Trigonal Y2NiAlO6 from first principles

The starting structure is that of LaAlO3 (R-3c), with La replaced by Y and half of the Al replaced by Ni in one ordered arrangement.

The geometry is from PBEsol (VASP, 520 eV cutoff) under symmetry constraints. Values from the machine-learned potential SevenNet-0 follow a separate relaxation.

Computing times, on virtual CPUs of a shared server
Method | k-points | One run
PBEsol (VASP) | 7×7×7 | 3.2 min on 6 CPUs
SevenNet-0 | n/a | under 1 s on 1 CPU
One run is the wall time to compute the 10-atom cell from scratch, at fixed geometry with those k-points, plus any analysis of its bands, orbitals and charges, which differs between methods.

A machine-learned potential finds that this structure, once disturbed, distorts and gains at least 19 meV per atom. The density of states is a broadened average over interpolated bands, and can be 20% or more from the value at the Fermi level itself. PBEsol often misses the gap of magnetic compounds like this one. The spins were started parallel, and another order may lie lower. The k-mesh alone can make changes of about 3% in the density of states, so its trend here is hardly resolved.

Trigonal, R-3 (No. 148, hexagonal axes), with a = 5.323 Å, c = 12.462 Å
O 18f (0.0040, 0.4191, 0.2489)
Al 3b (0, 0, 1/2)
Ni 3a (0, 0, 0)
Y 6c (0, 0, 0.2479)

At 0 K, SevenNet-0 finds it unstable, with imaginary vibration at the zone centre (down to 76i cm⁻¹).

Method | Formation energy (eV/atom) | Spin moment per atom (μB) | Volume per atom (Å³) | Density of states at E_F (states/eV per atom)
PBEsol | −2.804 | 0.10 | 10.19 | 0.34
SevenNet-0 | n/a | n/a | 10.83 | n/a

It has no band gap in PBEsol, and the states at the Fermi level are mainly Ni d and O p.